Relaxed structures: In3GaAlSb5

In In3GaAlSb5, every In atom was replaced by Sc or Tl. Each began in the structure of In3GaAlSb5, and the atoms and the lattice relaxed within its symmetry.

In3GaAlSb5 (Imm2), relaxed in r2SCAN (VASP):
{"group": "Imm2", "cell": {"a": 4.519, "b": 4.52, "c": 32.036}, "sites": [["Al", "2b", 0, 0.5, 0.4013], ["Ga", "2b", 0, 0.5, 0.5987], ["In", "2b", 0, 0.5, 0.0002], ["In", "2b", 0, 0.5, 0.1974], ["In", "2b", 0, 0.5, 0.8023], ["Sb", "2a", 0, 0, 0.1447], ["Sb", "2a", 0, 0, 0.3551], ["Sb", "2a", 0, 0, 0.5528], ["Sb", "2a", 0, 0, 0.7499], ["Sb", "2a", 0, 0, 0.9474]]}

In3GaAlSb5 (Imm2), relaxed in PBEsol (VASP):
{"group": "Imm2", "cell": {"a": 4.501, "b": 4.502, "c": 31.851}, "sites": [["Al", "2b", 0, 0.5, 0.5987], ["Ga", "2b", 0, 0.5, 0.4011], ["In", "2b", 0, 0.5, 0.1979], ["In", "2b", 0, 0.5, 0.8026], ["In", "2b", 0, 0.5, 0.9997], ["Sb", "2a", 0, 0, 0.1451], ["Sb", "2a", 0, 0, 0.3552], ["Sb", "2a", 0, 0, 0.5524], ["Sb", "2a", 0, 0, 0.7502], ["Sb", "2a", 0, 0, 0.9471]]}

Sc3GaAlSb5 (Imm2), relaxed in PBEsol (VASP):
{"group": "Imm2", "cell": {"a": 4.415, "b": 4.415, "c": 33.317}, "sites": [["Al", "2a", 0, 0, 0.4012], ["Ga", "2a", 0, 0, 0.5989], ["Sb", "2b", 0, 0.5, 0.1444], ["Sb", "2b", 0, 0.5, 0.3552], ["Sb", "2b", 0, 0.5, 0.5534], ["Sb", "2b", 0, 0.5, 0.7498], ["Sb", "2b", 0, 0.5, 0.9472], ["Sc", "2a", 0, 0, 0.0002], ["Sc", "2a", 0, 0, 0.1976], ["Sc", "2a", 0, 0, 0.8021]]}

Tl3GaAlSb5 (Imm2), relaxed in PBEsol (VASP):
{"group": "Imm2", "cell": {"a": 4.544, "b": 4.545, "c": 32.343}, "sites": [["Al", "2a", 0, 0, 0.5983], ["Ga", "2a", 0, 0, 0.4016], ["Sb", "2b", 0, 0.5, 0.1433], ["Sb", "2b", 0, 0.5, 0.3569], ["Sb", "2b", 0, 0.5, 0.5533], ["Sb", "2b", 0, 0.5, 0.7502], ["Sb", "2b", 0, 0.5, 0.9463], ["Tl", "2a", 0, 0, 0.197], ["Tl", "2a", 0, 0, 0.8033], ["Tl", "2a", 0, 0, 0.9997]]}

Tl3GaAlSb5 (Imm2), held on the lattice of In3GaAlSb5, relaxed in r2SCAN (VASP):
{"group": "Imm2", "cell": {"a": 4.522, "b": 4.522, "c": 32.0}, "sites": [["Al", "2a", 0, 0, 0.4017], ["Ga", "2a", 0, 0, 0.5983], ["Sb", "2b", 0, 0.5, 0.143], ["Sb", "2b", 0, 0.5, 0.3569], ["Sb", "2b", 0, 0.5, 0.5536], ["Sb", "2b", 0, 0.5, 0.7499], ["Sb", "2b", 0, 0.5, 0.9465], ["Tl", "2a", 0, 0, 0.0002], ["Tl", "2a", 0, 0, 0.1967], ["Tl", "2a", 0, 0, 0.8031]]}

Tl3GaAlSb5 (Imm2), held on the lattice of In3GaAlSb5, relaxed in PBEsol (VASP):
{"group": "Imm2", "cell": {"a": 4.506, "b": 4.506, "c": 31.8}, "sites": [["Al", "2a", 0, 0, 0.5983], ["Ga", "2a", 0, 0, 0.4016], ["Sb", "2b", 0, 0.5, 0.1432], ["Sb", "2b", 0, 0.5, 0.3569], ["Sb", "2b", 0, 0.5, 0.5533], ["Sb", "2b", 0, 0.5, 0.7502], ["Sb", "2b", 0, 0.5, 0.9463], ["Tl", "2a", 0, 0, 0.197], ["Tl", "2a", 0, 0, 0.8034], ["Tl", "2a", 0, 0, 0.9997]]}
